Relaxed structures: ZrN

In ZrN, every Zr atom was replaced by Sc, In or Ta. Each began in the structure of ZrN, and the atoms and the lattice relaxed within its symmetry.

TaN (Fm-3m), held on the lattice of ZrN, relaxed in PBEsol (VASP):
{"group": "Fm-3m", "cell": {"a": 4.555}, "sites": [["N", "4a", 0, 0, 0], ["Ta", "4b", 0, 0, 0.5]]}
